Relaxed structures: Mg2CdZnSe4

Biaxial strain was applied to Mg2CdZnSe4 in the (001) plane. Positive strain is tensile. Indices refer to the conventional cell of the ordered crystal (Cm). The atoms and the rest of the lattice relaxed, so that the only stress is the imposed one.

Mg2CdZnSe4 (Cm), relaxed in r2SCAN:
{"group": "Cm", "cell": {"a": 15.477, "b": 4.188, "c": 7.254, "beta": 117.74}, "sites": [["Cd", "2a", 0.0018, 0, 0.668], ["Mg", "2a", 0.2495, 0, 0.5819], ["Mg", "2a", 0.4967, 0, 0.1649], ["Se", "2a", 0.0627, 0, 0.386], ["Se", "2a", 0.0708, 0.5, 0.9135], ["Se", "2a", 0.3074, 0, 0.9817], ["Se", "2a", 0.3084, 0.5, 0.4667], ["Zn", "2a", 0.2511, 0.5, 0.0857]]}

Mg2CdZnSe4 (Cm), -1.6% biaxial strain in the (001) plane, relaxed in r2SCAN:
{"group": "Cm", "cell": {"a": 15.23, "b": 4.121, "c": 7.318, "beta": 116.82}, "sites": [["Cd", "2a", 0.4986, 0.5, 0.3301], ["Mg", "2a", 0.003, 0.5, 0.8319], ["Mg", "2a", 0.25, 0.5, 0.4171], ["Se", "2a", 0.1921, 0, 0.5397], ["Se", "2a", 0.1925, 0.5, 0.0232], ["Se", "2a", 0.4297, 0, 0.0841], ["Se", "2a", 0.437, 0.5, 0.6103], ["Zn", "2a", 0.2489, 0, 0.9152]]}

Mg2CdZnSe4 (Cm), -1.6% biaxial strain in the (001) plane, relaxed in PBEsol:
{"group": "Cm", "cell": {"a": 15.163, "b": 4.103, "c": 7.289, "beta": 116.86}, "sites": [["Cd", "2a", 0.0016, 0, 0.6697], ["Mg", "2a", 0.251, 0, 0.584], ["Mg", "2a", 0.4965, 0, 0.168], ["Se", "2a", 0.0634, 0, 0.3911], ["Se", "2a", 0.0698, 0.5, 0.9144], ["Se", "2a", 0.3065, 0, 0.9775], ["Se", "2a", 0.3087, 0.5, 0.4592], ["Zn", "2a", 0.2507, 0.5, 0.0844]]}

Mg2CdZnSe4 (Cm), -0.8% biaxial strain in the (001) plane, relaxed in r2SCAN:
{"group": "Cm", "cell": {"a": 15.354, "b": 4.155, "c": 7.286, "beta": 117.27}, "sites": [["Cd", "2a", 0.4984, 0.5, 0.331], ["Mg", "2a", 0.0032, 0.5, 0.8335], ["Mg", "2a", 0.2502, 0.5, 0.4176], ["Se", "2a", 0.1918, 0, 0.5365], ["Se", "2a", 0.1926, 0.5, 0.0208], ["Se", "2a", 0.4295, 0, 0.0853], ["Se", "2a", 0.4371, 0.5, 0.6122], ["Zn", "2a", 0.2489, 0, 0.9148]]}

Mg2CdZnSe4 (Cm), -0.8% biaxial strain in the (001) plane, relaxed in PBEsol:
{"group": "Cm", "cell": {"a": 15.286, "b": 4.136, "c": 7.255, "beta": 117.32}, "sites": [["Cd", "2a", 0.4982, 0.5, 0.3311], ["Mg", "2a", 0.0037, 0.5, 0.8337], ["Mg", "2a", 0.2494, 0.5, 0.4167], ["Se", "2a", 0.191, 0, 0.5375], ["Se", "2a", 0.1936, 0.5, 0.02], ["Se", "2a", 0.4298, 0, 0.0867], ["Se", "2a", 0.4369, 0.5, 0.6108], ["Zn", "2a", 0.2493, 0, 0.9152]]}

Mg2CdZnSe4 (Cm), +0.8% biaxial strain in the (001) plane, relaxed in r2SCAN:
{"group": "Cm", "cell": {"a": 15.458, "b": 4.222, "c": 7.221, "beta": 117.2}, "sites": [["Cd", "2a", 0.0019, 0, 0.3369], ["Mg", "2a", 0.2492, 0, 0.917], ["Mg", "2a", 0.4965, 0, 0.8297], ["Se", "2a", 0.0625, 0, 0.741], ["Se", "2a", 0.071, 0.5, 0.2297], ["Se", "2a", 0.3074, 0, 0.6304], ["Se", "2a", 0.3087, 0.5, 0.1474], ["Zn", "2a", 0.2511, 0.5, 0.4161]]}

Mg2CdZnSe4 (Cm), +0.8% biaxial strain in the (001) plane, relaxed in PBEsol:
{"group": "Cm", "cell": {"a": 15.377, "b": 4.203, "c": 7.185, "beta": 117.15}, "sites": [["Cd", "2a", 0.0022, 0, 0.3374], ["Mg", "2a", 0.2498, 0, 0.9176], ["Mg", "2a", 0.4958, 0, 0.8291], ["Se", "2a", 0.0626, 0, 0.7403], ["Se", "2a", 0.0709, 0.5, 0.2308], ["Se", "2a", 0.3064, 0, 0.6275], ["Se", "2a", 0.3097, 0.5, 0.1497], ["Zn", "2a", 0.2508, 0.5, 0.4159]]}

Mg2CdZnSe4 (Cm), +1.6% biaxial strain in the (001) plane, relaxed in r2SCAN:
{"group": "Cm", "cell": {"a": 15.39, "b": 4.255, "c": 7.188, "beta": 116.33}, "sites": [["Cd", "2a", 0.002, 0, 0.3383], ["Mg", "2a", 0.2489, 0, 0.9169], ["Mg", "2a", 0.4963, 0, 0.8309], ["Se", "2a", 0.0623, 0, 0.7427], ["Se", "2a", 0.0712, 0.5, 0.2315], ["Se", "2a", 0.3074, 0, 0.6278], ["Se", "2a", 0.309, 0.5, 0.1446], ["Zn", "2a", 0.2511, 0.5, 0.4156]]}

Mg2CdZnSe4 (Cm), +1.6% biaxial strain in the (001) plane, relaxed in PBEsol:
{"group": "Cm", "cell": {"a": 15.307, "b": 4.236, "c": 7.149, "beta": 116.26}, "sites": [["Cd", "2a", 0.0024, 0, 0.3389], ["Mg", "2a", 0.2494, 0, 0.9175], ["Mg", "2a", 0.4955, 0, 0.8304], ["Se", "2a", 0.0623, 0, 0.742], ["Se", "2a", 0.0712, 0.5, 0.2326], ["Se", "2a", 0.3064, 0, 0.6248], ["Se", "2a", 0.3101, 0.5, 0.1467], ["Zn", "2a", 0.2509, 0.5, 0.4154]]}

Mg2CdZnSe4 (Cm), +1.6% biaxial strain in the (001) plane, other dimensions held, relaxed in r2SCAN:
{"group": "Cm", "cell": {"a": 15.604, "b": 4.255, "c": 7.28, "beta": 117.27}, "sites": [["Cd", "2a", 0.002, 0, 0.3368], ["Mg", "2a", 0.249, 0, 0.9171], ["Mg", "2a", 0.4967, 0, 0.8295], ["Se", "2a", 0.0625, 0, 0.7405], ["Se", "2a", 0.0709, 0.5, 0.2299], ["Se", "2a", 0.3074, 0, 0.6307], ["Se", "2a", 0.3089, 0.5, 0.148], ["Zn", "2a", 0.2509, 0.5, 0.4157]]}

Mg2CdZnSe4 (Cm), +1.6% biaxial strain in the (001) plane, other dimensions held, relaxed in PBEsol:
{"group": "Cm", "cell": {"a": 15.524, "b": 4.236, "c": 7.246, "beta": 117.23}, "sites": [["Cd", "2a", 0.0023, 0, 0.3372], ["Mg", "2a", 0.2497, 0, 0.9177], ["Mg", "2a", 0.4961, 0, 0.829], ["Se", "2a", 0.0626, 0, 0.7396], ["Se", "2a", 0.0708, 0.5, 0.231], ["Se", "2a", 0.3065, 0, 0.6279], ["Se", "2a", 0.3098, 0.5, 0.1504], ["Zn", "2a", 0.2506, 0.5, 0.4155]]}
